Relaxed structures: CSi3

The amount of As in CSi3 was varied, by putting it in place of one C atom in cells of 32 and 16 atoms. In each cell the atoms and the lattice relaxed.

As substituting for C in CSi3 (P-4m2), 12.5% As, relaxed in PBEsol (GPAW):
{"group": "I-42m", "cell": {"a": 9.895, "c": 9.98}, "sites": [["As", "2a", 0, 0, 0], ["C", "2b", 0, 0, 0.5], ["C", "4c", 0, 0.5, 0], ["C", "8i", 0.2386, 0.2386, 0.5006], ["Si", "8i", 0.1186, 0.1186, 0.6034], ["Si", "8i", 0.1521, 0.1521, 0.1184], ["Si", "16j", 0.0026, 0.2555, 0.7496], ["Si", "16j", 0.1213, 0.3747, 0.4023]]}

As substituting for C in CSi3 (P-4m2), 25% As, relaxed in PBEsol (GPAW):
{"group": "I-4m2", "cell": {"a": 7.142, "c": 10.033}, "sites": [["As", "2d", 0, 0.5, 0.75], ["C", "2c", 0, 0.5, 0.25], ["C", "4e", 0, 0, 0.2485], ["Si", "8g", 0.2441, 0.2441, 0.5], ["Si", "8i", 0, 0.2155, 0.8684], ["Si", "8i", 0, 0.2523, 0.3477]]}
